Crystal record: RbKHgSb (P-3m1)

This crystal was derived from RbKNaSb (P-6m2) by replacing Na by Hg, then relaxing it anew from a structure of space group P-3m1.

The geometry is from r2SCAN (VASP, 450 eV cutoff) under symmetry constraints. Single-point runs followed with the hybrid HSE06 (VASP). Values from PBEsol (VASP) and the machine-learned potential PET-OMAD-S follow a separate relaxation.

Computing times, on virtual CPUs of a shared Intel Xeon server
Method | k-points | One run
r2SCAN (VASP) | 8×8×3 | not given
r2SCAN (GPAW) | 8×8×3 | 15 min on 8 CPUs
PBEsol (VASP) | 8×8×3 | not given
LAK (VASP) | 8×8×3 | not given
MS-B86bl (VASP) | 8×8×3 | not given
HSE06 (VASP) | 8×8×4 | not given
PET-OMAD-S | n/a | under 1 s on 1 CPU
One run is the wall time to compute the 8-atom cell from scratch, at fixed geometry with those k-points, plus any analysis of its bands, orbitals and charges, which differs between methods. HSE06 (VASP) takes its exact exchange from every second k-point along each axis.

HSE06 tends to make a metal's bands too wide and its moments too large, so a GGA is often nearer to measurement. The density of states is a broadened average over interpolated bands, and can be 20% or more from the value at the Fermi level itself.

{"space_group": "P-3m1 (No. 164)", "abc_angstrom": [5.629, 5.629, 11.294], "angles": [90, 90, 120], "sites": [["Hg", "2c", 0, 0, 0.2603], ["K", "2d", 0.3333, 0.6667, 0.4125], ["Rb", "2d", 0.3333, 0.6667, 0.0918], ["Sb", "2d", 0.6667, 0.3333, 0.2596]]}

At 0 K, PET-OMAD-S finds no imaginary vibration in a supercell of 32 atoms.

Method | Formation energy (eV/atom) | Volume per atom (Å³) | Bulk modulus (GPa) | Density of states at E_F (states/eV per atom)
r2SCAN | −0.363 | 38.74 | n/a | 0.54
HSE06 | n/a | n/a | n/a | 0.39
PBEsol | −0.275 | 36.96 | n/a | 0.63
PET-OMAD-S | −0.322 | 36.30 | 15 | n/a

It has no band gap in r2SCAN, and the states at the Fermi level are mainly Sb p and Hg s. It has none in HSE06 either.